Relaxed structures: GeGa4Te7

A uniaxial stress strained GeGa4Te7 along [1-100]. Positive strain is tensile. Indices refer to the conventional cell of the ordered crystal (P-3m1). The atoms and the rest of the lattice relaxed, so that the only stress is the imposed one.

GeGa4Te7 (P-3m1), unstable to distortion according to a learned potential, relaxed in rev-vdW-DF2 (Quantum ESPRESSO):
{"group": "P-3m1", "cell": {"a": 4.122, "c": 21.729}, "sites": [["Ga", "2d", "1/3", "2/3", 0.5831], ["Ga", "2d", "1/3", "2/3", 0.8341], ["Ge", "1a", 0, 0, 0], ["Te", "1b", 0, 0, 0.5], ["Te", "2c", 0, 0, 0.2305], ["Te", "2d", "1/3", "2/3", 0.0785], ["Te", "2d", "1/3", "2/3", 0.3509]]}

GeGa4Te7 (P-3m1), -1% uniaxial strain along [1-100], relaxed in rev-vdW-DF2 (Quantum ESPRESSO):
{"group": "C2/m", "cell": {"a": 7.067, "b": 4.128, "c": 21.915, "beta": 90.34}, "sites": [["Ga", "4i", 0.1628, 0.5, 0.1658], ["Ga", "4i", 0.1668, 0.5, 0.4171], ["Ge", "2a", 0, 0, 0], ["Te", "2c", 0, 0, 0.5], ["Te", "4i", 0.002, 0, 0.7701], ["Te", "4i", 0.1652, 0.5, 0.922], ["Te", "4i", 0.1683, 0.5, 0.6483]]}

GeGa4Te7 (P-3m1), -2% uniaxial strain along [1-100], relaxed in rev-vdW-DF2 (Quantum ESPRESSO):
{"group": "C2/m", "cell": {"a": 6.996, "b": 4.116, "c": 22.307, "beta": 91.04}, "sites": [["Ga", "4i", 0.154, 0.5, 0.1658], ["Ga", "4i", 0.1649, 0.5, 0.4176], ["Ge", "2a", 0, 0, 0], ["Te", "2c", 0, 0, 0.5], ["Te", "4i", 0.008, 0, 0.7714], ["Te", "4i", 0.1636, 0.5, 0.9229], ["Te", "4i", 0.1734, 0.5, 0.6467]]}

GeGa4Te7 (P-3m1), -3% uniaxial strain along [1-100], relaxed in rev-vdW-DF2 (Quantum ESPRESSO):
{"group": "C2/m", "cell": {"a": 6.925, "b": 4.099, "c": 22.791, "beta": 91.23}, "sites": [["Ga", "4i", 0.1488, 0.5, 0.1642], ["Ga", "4i", 0.1643, 0.5, 0.4179], ["Ge", "2a", 0, 0, 0], ["Te", "2c", 0, 0, 0.5], ["Te", "4i", 0.0123, 0, 0.7742], ["Te", "4i", 0.1632, 0.5, 0.9242], ["Te", "4i", 0.1754, 0.5, 0.6455]]}

GeGa4Te7 (P-3m1), -3% uniaxial strain along [1-100], other dimensions held, relaxed in rev-vdW-DF2 (Quantum ESPRESSO):
{"group": "C2/m", "cell": {"a": 6.924, "b": 4.121, "c": 21.725, "beta": 90.0}, "sites": [["Ga", "4i", 0.1615, 0.5, 0.834], ["Ga", "4i", 0.1682, 0.5, 0.583], ["Ge", "2a", 0, 0, 0], ["Te", "2c", 0, 0, 0.5], ["Te", "4i", 0.0028, 0, 0.2312], ["Te", "4i", 0.1649, 0.5, 0.0787], ["Te", "4i", 0.1671, 0.5, 0.3506]]}
